Relaxed structures: Ba4O3

In Ba4O3, one O atom in 12 was replaced by P, As or Se. All runs used one cell of 28 atoms, in which the atoms and the lattice relaxed.

Ba4O3 (P-43m), relaxed in rev-vdW-DF2 (CP2K):
{"group": "P-43m", "cell": {"a": 6.111}, "sites": [["Ba", "4e", 0.2637, 0.2637, 0.7363], ["O", "3c", 0, 0.5, 0.5]]}

P substituting for O in Ba4O3 (P-43m), 1 in 12, spin-polarized, relaxed in r2SCAN (our DFT code):
{"group": "I-42m", "cell": {"a": 12.161, "c": 12.409}, "sites": [["Ba", "8i", 0.1139, 0.1139, 0.1338], ["Ba", "8i", 0.1348, 0.1348, 0.6559], ["Ba", "16j", 0.1098, 0.3806, 0.3685], ["O", "2a", 0, 0, 0], ["O", "4c", 0, 0.5, 0], ["O", "16j", 0.0029, 0.2564, 0.7623], ["P", "2b", 0, 0, 0.5]]}

P substituting for O in Ba4O3 (P-43m), 1 in 12, spin-polarized, relaxed in PBEsol (our DFT code) (doubtful):
{"group": "I-42m", "cell": {"a": 11.97, "c": 12.297}, "sites": [["Ba", "8i", 0.1144, 0.1144, 0.1334], ["Ba", "8i", 0.1343, 0.1343, 0.6565], ["Ba", "16j", 0.1103, 0.3796, 0.3694], ["O", "2a", 0, 0, 0], ["O", "4c", 0, 0.5, 0], ["O", "16j", 0.0026, 0.2576, 0.7625], ["P", "2b", 0, 0, 0.5]]}

As substituting for O in Ba4O3 (P-43m), 1 in 12, spin-polarized, relaxed in r2SCAN (our DFT code):
{"group": "I-42m", "cell": {"a": 12.164, "c": 12.458}, "sites": [["As", "2b", 0, 0, 0.5], ["Ba", "8i", 0.1136, 0.1136, 0.1339], ["Ba", "8i", 0.1373, 0.1373, 0.6594], ["Ba", "16j", 0.1087, 0.38, 0.369], ["O", "2a", 0, 0, 0], ["O", "4c", 0, 0.5, 0], ["O", "16j", 0.0036, 0.2572, 0.7637]]}

As substituting for O in Ba4O3 (P-43m), 1 in 12, spin-polarized, relaxed in PBEsol (our DFT code) (doubtful):
{"group": "I-42m", "cell": {"a": 11.972, "c": 12.351}, "sites": [["As", "2b", 0, 0, 0.5], ["Ba", "8i", 0.1141, 0.1141, 0.1333], ["Ba", "8i", 0.137, 0.137, 0.6602], ["Ba", "16j", 0.1091, 0.3789, 0.3699], ["O", "2a", 0, 0, 0], ["O", "4c", 0, 0.5, 0], ["O", "16j", 0.0032, 0.2585, 0.764]]}

Se substituting for O in Ba4O3 (P-43m), 1 in 12, relaxed in r2SCAN (our DFT code):
{"group": "I-42m", "cell": {"a": 12.221, "c": 12.466}, "sites": [["Ba", "8i", 0.114, 0.114, 0.1327], ["Ba", "8i", 0.1357, 0.1357, 0.6619], ["Ba", "16j", 0.1097, 0.382, 0.3691], ["O", "2a", 0, 0, 0], ["O", "4c", 0, 0.5, 0], ["O", "16j", 0.0026, 0.2572, 0.7609], ["Se", "2b", 0, 0, 0.5]]}

Se substituting for O in Ba4O3 (P-43m), 1 in 12, relaxed in PBEsol (our DFT code):
{"group": "I-42m", "cell": {"a": 12.053, "c": 12.337}, "sites": [["Ba", "8i", 0.1144, 0.1144, 0.132], ["Ba", "8i", 0.1352, 0.1352, 0.6621], ["Ba", "16j", 0.1095, 0.3815, 0.369], ["O", "2a", 0, 0, 0], ["O", "4c", 0, 0.5, 0], ["O", "16j", 0.0025, 0.2569, 0.7618], ["Se", "2b", 0, 0, 0.5]]}

Se substituting for O in Ba4O3 (P-43m), 1 in 12, relaxed in HSE06 (our DFT code):
{"group": "I-42m", "cell": {"a": 12.223, "c": 12.413}, "sites": [["Ba", "8i", 0.1139, 0.1139, 0.1328], ["Ba", "8i", 0.1357, 0.1357, 0.6614], ["Ba", "16j", 0.11, 0.3821, 0.3692], ["O", "2a", 0, 0, 0], ["O", "4c", 0, 0.5, 0], ["O", "16j", 0.0031, 0.257, 0.7606], ["Se", "2b", 0, 0, 0.5]]}

Se substituting for O in Ba4O3 (P-43m), 1 in 12, relaxed in rev-vdW-DF2 (CP2K):
{"group": "I-42m", "cell": {"a": 12.296, "c": 12.606}, "sites": [["Ba", "8i", 0.1157, 0.1157, 0.1311], ["Ba", "8i", 0.1369, 0.1369, 0.6577], ["Ba", "16j", 0.112, 0.3798, 0.3709], ["O", "2a", 0, 0, 0], ["O", "4c", 0, 0.5, 0], ["O", "16j", 0.0023, 0.2567, 0.7605], ["Se", "2b", 0, 0, 0.5]]}
